Relaxed structures: CaPt2In

Films of CaPt2In with (10-10) faces were cut to different thicknesses. Each has the bulk's composition, and bare surfaces. Indices refer to the conventional cell of the ordered crystal (P63/mmc). The in-plane lattice was held at the bulk's, and all atoms relaxed.

CaPt2In (P63/mmc), relaxed in r2SCAN+SOC:
{"group": "P6_3/mmc", "cell": {"a": 4.564, "c": 8.987}, "sites": [["Ca", "2c", "1/3", "2/3", 0.25], ["In", "2a", 0, 0, 0], ["Pt", "4f", "1/3", "2/3", 0.5869]]}

The (10-10) surface of CaPt2In (P63/mmc), 3.9 Å film, relaxed in r2SCAN:
8
Lattice="4.5655 0 0 0 9.0114 0 0 0 15.6259" pbc="T T F"
Ca 0 2.253 6.364
Pt 0 5.466 6.813
Pt 0 8.051 6.813
In 2.283 0 7.813
In 2.283 4.506 7.813
Pt 0 0.96 8.813
Pt 0 3.545 8.813
Ca 0 6.759 9.262

The (10-10) surface of CaPt2In (P63/mmc), 3.9 Å film, relaxed in PBEsol:
8
Lattice="4.5475 0 0 0 8.8815 0 0 0 15.6259" pbc="T T F"
Ca 0 2.22 6.376
Pt 0 5.379 6.806
Pt 0 7.943 6.806
In 2.274 0 7.813
In 2.274 4.441 7.813
Pt 0 0.939 8.82
Pt 0 3.502 8.82
Ca 0 6.661 9.25

The (10-10) surface of CaPt2In (P63/mmc), 3.9 Å film, relaxed in r2SCAN+SOC:
8
Lattice="4.5645 0 0 0 8.9859 0 0 0 15.6259" pbc="T T F"
Ca 0 2.246 6.345
Pt 0 5.452 6.822
Pt 0 8.027 6.822
In 2.282 0 7.813
In 2.282 4.493 7.813
Pt 0 0.959 8.804
Pt 0 3.534 8.804
Ca 0 6.739 9.281

The (10-10) surface of CaPt2In (P63/mmc), 7.9 Å film, relaxed in r2SCAN:
16
Lattice="4.5655 0 0 0 9.0114 0 0 0 19.5648" pbc="T T F"
Ca 0 2.253 6.639
Pt 0 5.453 6.706
Pt 0 8.064 6.706
In 2.283 4.676 7.773
In 2.283 8.841 7.773
Pt 0 0.742 9.074
Pt 0 3.764 9.074
Ca 0 6.759 9.314
Ca 2.283 2.253 10.251
Pt 2.283 5.247 10.491
Pt 2.283 8.27 10.491
In 0 0.17 11.792
In 0 4.335 11.792
Pt 2.283 0.948 12.858
Pt 2.283 3.558 12.858
Ca 2.283 6.759 12.926

The (10-10) surface of CaPt2In (P63/mmc), 7.9 Å film, relaxed in PBEsol:
16
Lattice="4.5475 0 0 0 8.8815 0 0 0 19.5648" pbc="T T F"
Ca 0 2.22 6.62
Pt 0 5.366 6.729
Pt 0 7.956 6.729
In 2.274 4.612 7.793
In 2.274 8.711 7.793
Pt 0 0.757 9.064
Pt 0 3.684 9.064
Ca 0 6.661 9.315
Ca 2.274 2.22 10.25
Pt 2.274 5.198 10.501
Pt 2.274 8.125 10.501
In 0 0.171 11.772
In 0 4.27 11.772
Pt 2.274 0.926 12.835
Pt 2.274 3.515 12.835
Ca 2.274 6.661 12.945

The (10-10) surface of CaPt2In (P63/mmc), 7.9 Å film, relaxed in r2SCAN+SOC:
16
Lattice="4.5645 0 0 0 8.9859 0 0 0 19.5648" pbc="T T F"
Ca 0 2.246 6.612
Pt 0 5.444 6.722
Pt 0 8.035 6.722
In 2.282 4.669 7.781
In 2.282 8.809 7.781
Pt 0 0.752 9.057
Pt 0 3.741 9.057
Ca 0 6.739 9.332
Ca 2.282 2.246 10.233
Pt 2.282 5.245 10.508
Pt 2.282 8.233 10.508
In 0 0.176 11.784
In 0 4.317 11.784
Pt 2.282 0.951 12.843
Pt 2.282 3.542 12.843
Ca 2.282 6.739 12.953

The (10-10) surface of CaPt2In (P63/mmc), 11.8 Å film, relaxed in r2SCAN:
24
Lattice="4.5655 0 0 0 9.0114 0 0 0 23.5036" pbc="T T F"
Ca 0 2.253 6.59
Pt 0 5.441 6.701
Pt 0 8.076 6.701
In 2.283 4.628 7.75
In 2.283 8.889 7.75
Pt 0 0.796 9.073
Pt 0 3.71 9.073
Ca 0 6.759 9.245
Ca 2.283 2.253 10.386
Pt 2.283 5.24 10.451
Pt 2.283 8.277 10.451
In 0 0 11.752
In 0 4.506 11.752
Pt 2.283 0.735 13.053
Pt 2.283 3.771 13.053
Ca 2.283 6.759 13.118
Ca 0 2.253 14.259
Pt 0 5.301 14.431
Pt 0 8.216 14.431
In 2.283 0.123 15.753
In 2.283 4.383 15.753
Pt 0 0.935 16.803
Pt 0 3.57 16.803
Ca 0 6.759 16.914

The (10-10) surface of CaPt2In (P63/mmc), 11.8 Å film, relaxed in PBEsol:
24
Lattice="4.5475 0 0 0 8.8815 0 0 0 23.5036" pbc="T T F"
Ca 0 2.22 6.601
Pt 0 5.354 6.722
Pt 0 7.968 6.722
In 2.274 4.564 7.773
In 2.274 8.758 7.773
Pt 0 0.786 9.083
Pt 0 3.654 9.083
Ca 0 6.661 9.251
Ca 2.274 2.22 10.39
Pt 2.274 5.176 10.461
Pt 2.274 8.147 10.461
In 0 0 11.752
In 0 4.441 11.752
Pt 2.274 0.735 13.043
Pt 2.274 3.706 13.043
Ca 2.274 6.661 13.114
Ca 0 2.22 14.252
Pt 0 5.227 14.421
Pt 0 8.095 14.421
In 2.274 0.123 15.73
In 2.274 4.317 15.73
Pt 0 0.913 16.782
Pt 0 3.527 16.782
Ca 0 6.661 16.903

The (10-10) surface of CaPt2In (P63/mmc), 11.8 Å film, relaxed in r2SCAN+SOC:
24
Lattice="4.5645 0 0 0 8.9859 0 0 0 23.5036" pbc="T T F"
Ca 0 2.246 6.578
Pt 0 5.43 6.709
Pt 0 8.048 6.709
In 2.282 4.618 7.756
In 2.282 8.861 7.756
Pt 0 0.796 9.068
Pt 0 3.697 9.068
Ca 0 6.739 9.258
Ca 2.282 2.246 10.384
Pt 2.282 5.227 10.456
Pt 2.282 8.252 10.456
In 0 0 11.752
In 0 4.493 11.752
Pt 2.282 0.734 13.048
Pt 2.282 3.759 13.048
Ca 2.282 6.739 13.119
Ca 0 2.246 14.246
Pt 0 5.289 14.435
Pt 0 8.19 14.435
In 2.282 0.125 15.748
In 2.282 4.368 15.748
Pt 0 0.937 16.795
Pt 0 3.555 16.795
Ca 0 6.739 16.925
